Relaxed structures: Sc3Al3N2O6

One point defect at a time was put into Sc3Al3N2O6: N vacancy; Sc vacancy (6-fold site). The perfect cell has 28 atoms. Its lattice was held, and the atoms relaxed.

Sc3Al3N2O6 (C2/m), relaxed in HSE06:
{"group": "C2/m", "cell": {"a": 10.247, "b": 5.924, "c": 6.0, "beta": 124.51}, "sites": [["Al", "2d", 0, 0.5, 0.5], ["Al", "4f", 0.25, 0.25, 0.5], ["N", "4i", 0.2481, 0.5, 0.2857], ["O", "4i", 0.2331, 0.5, 0.713], ["O", "8j", 0.0145, 0.2745, 0.2833], ["Sc", "2b", 0, 0.5, 0], ["Sc", "4i", 0.1258, 0, 0.8647]]}

Sc3Al3N2O6 (C2/m), relaxed in PBEsol:
{"group": "C2/m", "cell": {"a": 10.241, "b": 5.92, "c": 6.001, "beta": 124.46}, "sites": [["Al", "2d", 0, 0.5, 0.5], ["Al", "4f", 0.25, 0.25, 0.5], ["N", "4i", 0.248, 0.5, 0.2837], ["O", "4i", 0.2329, 0.5, 0.7115], ["O", "8j", 0.0144, 0.2737, 0.2829], ["Sc", "2b", 0, 0.5, 0], ["Sc", "4i", 0.1259, 0, 0.8672]]}

A neutral N vacancy in Sc3Al3N2O6 (C2/m), 28-atom cell, spin-polarized, relaxed in HSE06:
27
Lattice="0 -5.9236 0 -5.2359 2.9618 0.0316 -3.4324 0 -9.655" pbc="T T T"
Sc -8.639 0 -9.547
O -6.686 -2.962 -8.504
O -4.544 -4.343 -8.419
O -4.544 -1.581 -8.419
Sc -3.404 0 -7.788
Al -5.221 -2.962 -7.223
Sc -6.954 0 -6.781
O -3.64 -2.962 -6.026
O -5.924 -1.618 -6.042
O -5.924 1.618 -6.042
N -3.575 0 -5.831
Al -4.343 -1.474 -4.821
Sc -1.724 0 -4.833
Al -4.343 1.474 -4.821
N -5.092 -2.962 -3.779
O -2.764 -4.596 -3.569
O -2.764 -1.327 -3.569
O -5.02 0 -3.603
Sc -1.751 -2.962 -2.985
Al -3.486 0 -2.388
Sc -5.198 -2.962 -1.825
O -4.173 -1.335 -1.16
O -4.173 1.335 -1.16
O -1.95 0 -1.108
N -1.787 -2.962 -1.03
Al -2.598 -4.392 -0.009
Al -2.598 -1.531 -0.009

A neutral N vacancy in Sc3Al3N2O6 (C2/m), 28-atom cell, spin-polarized, relaxed in PBEsol:
27
Lattice="0 -5.92 0 -5.2399 2.96 0.033 -3.4323 0 -9.6483" pbc="T T T"
Sc -3.418 -2.96 -9.589
O -6.708 -2.96 -8.464
O -4.538 -4.341 -8.407
O -4.538 -1.579 -8.407
Sc -3.407 0 -7.785
Al -5.209 -2.96 -7.215
Sc -6.94 0 -6.777
O -3.633 -2.96 -6.013
O -5.93 -1.606 -6.036
O -5.93 1.606 -6.036
N -3.568 0 -5.83
Al -4.338 -1.474 -4.813
Sc -1.721 0 -4.831
Al -4.338 1.474 -4.813
N -5.099 -2.96 -3.777
O -2.763 -4.587 -3.569
O -2.763 -1.333 -3.569
O -5.018 0 -3.602
Sc -1.744 -2.96 -2.986
Al -3.487 0 -2.388
Sc -5.205 -2.96 -1.823
O -4.188 -1.335 -1.162
O -4.188 1.335 -1.162
O -1.951 0 -1.129
N -1.8 -2.96 -1.024
Al -2.606 -4.408 -0.005
Al -2.606 -1.512 -0.005

A neutral N vacancy in Sc3Al3N2O6 (C2/m), 28-atom cell, spin-polarized, relaxed in r2SCAN:
27
Lattice="0 -5.9284 0 -5.2509 2.9642 0.035 -3.4359 0 -9.653" pbc="T T T"
Sc -8.652 0 -9.534
O -6.697 -2.964 -8.504
O -4.562 -4.346 -8.416
O -4.562 -1.582 -8.416
Sc -3.411 0 -7.793
Al -5.235 -2.964 -7.222
Sc -6.977 0 -6.763
O -3.656 -2.964 -6.017
O -5.934 -1.617 -6.037
O -5.934 1.617 -6.037
N -3.579 0 -5.833
Al -4.352 -1.474 -4.816
Sc -1.727 0 -4.83
Al -4.352 1.474 -4.816
N -5.107 -2.964 -3.771
O -2.778 -4.599 -3.568
O -2.778 -1.329 -3.568
O -5.023 0 -3.605
Sc -1.748 -2.964 -2.993
Al -3.495 0 -2.384
Sc -5.212 -2.964 -1.814
O -4.175 -1.335 -1.155
O -4.175 1.335 -1.155
O -1.959 0 -1.103
N -1.786 -2.964 -1.037
Al -2.6 -4.394 -0.017
Al -2.6 -1.534 -0.017

A neutral Sc vacancy (6-fold site) in Sc3Al3N2O6 (C2/m), 28-atom cell, spin-polarized, relaxed in HSE06:
{"group": "C2/m", "cell": {"a": 10.472, "b": 5.924, "c": 10.247, "beta": 109.22}, "sites": [["Al", "4e", 0.25, 0.25, 0], ["Al", "4f", 0.25, 0.25, 0.5], ["Al", "4i", 0.242, 0.5, 0.2381], ["N", "4i", 0.1403, 0, 0.393], ["N", "4i", 0.1451, 0.5, 0.8952], ["O", "4i", 0.1404, 0, 0.877], ["O", "4i", 0.1458, 0.5, 0.3771], ["O", "8j", 0.1397, 0.2314, 0.621], ["O", "8j", 0.1547, 0.2616, 0.1301], ["Sc", "2c", 0, 0, 0.5], ["Sc", "4i", 0.0625, 0.5, 0.6907], ["Sc", "4i", 0.0658, 0, 0.1794]]}

A neutral Sc vacancy (6-fold site) in Sc3Al3N2O6 (C2/m), 28-atom cell, spin-polarized, relaxed in PBEsol:
{"group": "C2/m", "cell": {"a": 10.48, "b": 5.92, "c": 10.241, "beta": 109.22}, "sites": [["Al", "4e", 0.25, 0.25, 0], ["Al", "4f", 0.25, 0.25, 0.5], ["Al", "4i", 0.2443, 0.5, 0.24], ["N", "4i", 0.14, 0, 0.3926], ["N", "4i", 0.1463, 0.5, 0.894], ["O", "4i", 0.14, 0, 0.8769], ["O", "4i", 0.1461, 0.5, 0.3771], ["O", "8j", 0.1398, 0.2308, 0.6224], ["O", "8j", 0.1538, 0.2628, 0.1291], ["Sc", "2c", 0, 0, 0.5], ["Sc", "4i", 0.0617, 0.5, 0.69], ["Sc", "4i", 0.0663, 0, 0.1811]]}

A neutral Sc vacancy (6-fold site) in Sc3Al3N2O6 (C2/m), 28-atom cell, spin-polarized, relaxed in r2SCAN:
{"group": "C2/m", "cell": {"a": 10.502, "b": 5.928, "c": 10.246, "beta": 109.21}, "sites": [["Al", "4e", 0.25, 0.25, 0], ["Al", "4f", 0.25, 0.25, 0.5], ["Al", "4i", 0.242, 0.5, 0.2385], ["N", "4i", 0.14, 0, 0.3926], ["N", "4i", 0.1453, 0.5, 0.8949], ["O", "4i", 0.1414, 0, 0.8772], ["O", "4i", 0.1466, 0.5, 0.3775], ["O", "8j", 0.1405, 0.2312, 0.6214], ["O", "8j", 0.1542, 0.2622, 0.1295], ["Sc", "2c", 0, 0, 0.5], ["Sc", "4i", 0.0619, 0.5, 0.6905], ["Sc", "4i", 0.0649, 0, 0.1789]]}
